Relaxed structures: MgLaHg2

A uniaxial stress strained MgLaHg2 along [110]. Positive strain is tensile. The atoms and the rest of the lattice relaxed, so that the only stress is the imposed one.

MgLaHg2 (Fm-3m), relaxed in PBE (VASP):
{"group": "Fm-3m", "cell": {"a": 7.445}, "sites": [["Hg", "8c", 0.25, 0.25, 0.25], ["La", "4b", 0, 0, 0.5], ["Mg", "4a", 0, 0, 0]]}

MgLaHg2 (Fm-3m), -1% uniaxial strain along [110], relaxed in PBE (VASP):
{"group": "Immm", "cell": {"a": 5.212, "b": 5.276, "c": 7.483}, "sites": [["Hg", "4j", 0, 0.5, 0.2521], ["La", "2c", 0, 0, 0.5], ["Mg", "2a", 0, 0, 0]]}

MgLaHg2 (Fm-3m), +1% uniaxial strain along [110], relaxed in PBE (VASP):
{"group": "Immm", "cell": {"a": 5.254, "b": 5.317, "c": 7.41}, "sites": [["Hg", "4j", 0, 0.5, 0.252], ["La", "2c", 0, 0, 0.5], ["Mg", "2a", 0, 0, 0]]}

MgLaHg2 (Fm-3m), +2% uniaxial strain along [110], relaxed in PBE (VASP):
{"group": "Immm", "cell": {"a": 5.242, "b": 5.37, "c": 7.383}, "sites": [["Hg", "4j", 0, 0.5, 0.2541], ["La", "2c", 0, 0, 0.5], ["Mg", "2a", 0, 0, 0]]}

MgLaHg2 (Fm-3m), +2% uniaxial strain along [110], other dimensions held, relaxed in PBE (VASP):
{"group": "Immm", "cell": {"a": 5.265, "b": 5.37, "c": 7.445}, "sites": [["Hg", "4j", 0, 0.5, 0.2534], ["La", "2c", 0, 0, 0.5], ["Mg", "2a", 0, 0, 0]]}
